Relaxed structures: In4GaAlN6

In In4GaAlN6, one N atom in 18 (site 4 of 6) was replaced by C, O or S. All runs used one cell of 36 atoms, in which the atoms and the lattice relaxed.

In4GaAlN6 (P3m1), relaxed in PBEsol (VASP):
{"group": "P3m1", "cell": {"a": 3.401, "c": 16.699}, "sites": [["Al", "1c", "2/3", "1/3", 0.9936], ["Ga", "1c", "2/3", "1/3", 0.6699], ["In", "1b", "1/3", "2/3", 0.1553], ["In", "1b", "1/3", "2/3", 0.5078], ["In", "1b", "1/3", "2/3", 0.8343], ["In", "1c", "2/3", "1/3", 0.3317], ["N", "1b", "1/3", "2/3", 0.0246], ["N", "1b", "1/3", "2/3", 0.3793], ["N", "1b", "1/3", "2/3", 0.7041], ["N", "1c", "2/3", "1/3", 0.2031], ["N", "1c", "2/3", "1/3", 0.5546], ["N", "1c", "2/3", "1/3", 0.8817]]}

O substituting for N (site 4 of 6) in In4GaAlN6 (P3m1), 1 in 18, relaxed in PBEsol (VASP):
{"group": "P31m", "cell": {"a": 5.889, "c": 16.781}, "sites": [["Al", "1a", 0, 0, 0.0064], ["Al", "2b", "1/3", "2/3", 0.0064], ["Ga", "1a", 0, 0, 0.3241], ["Ga", "2b", "1/3", "2/3", 0.3284], ["In", "1a", 0, 0, 0.6706], ["In", "2b", "1/3", "2/3", 0.6698], ["In", "3c", 0, 0.3335, 0.1647], ["In", "3c", 0, 0.3337, 0.8456], ["In", "3c", 0, 0.3408, 0.4942], ["N", "1a", 0, 0, 0.1183], ["N", "1a", 0, 0, 0.7979], ["N", "2b", "1/3", "2/3", 0.1183], ["N", "2b", "1/3", "2/3", 0.4438], ["N", "2b", "1/3", "2/3", 0.7973], ["N", "3c", 0, 0.3316, 0.6205], ["N", "3c", 0, 0.3317, 0.2961], ["N", "3c", 0, 0.3334, 0.9762], ["O", "1a", 0, 0, 0.4426]]}

S substituting for N (site 4 of 6) in In4GaAlN6 (P3m1), 1 in 18, relaxed in PBEsol (VASP):
{"group": "P31m", "cell": {"a": 5.937, "c": 16.96}, "sites": [["Al", "1a", 0, 0, 0.0064], ["Al", "2b", "1/3", "2/3", 0.0047], ["Ga", "1a", 0, 0, 0.3098], ["Ga", "2b", "1/3", "2/3", 0.3258], ["In", "1a", 0, 0, 0.6684], ["In", "2b", "1/3", "2/3", 0.6766], ["In", "3c", 0, 0.3294, 0.8467], ["In", "3c", 0, 0.3368, 0.1606], ["In", "3c", 0, 0.3819, 0.5014], ["N", "1a", 0, 0, 0.1177], ["N", "1a", 0, 0, 0.7962], ["N", "2b", "1/3", "2/3", 0.1152], ["N", "2b", "1/3", "2/3", 0.4417], ["N", "2b", "1/3", "2/3", 0.8022], ["N", "3c", 0, 0.3319, 0.976], ["N", "3c", 0, 0.3357, 0.2906], ["N", "3c", 0, 0.3399, 0.6256], ["S", "1a", 0, 0, 0.4464]]}
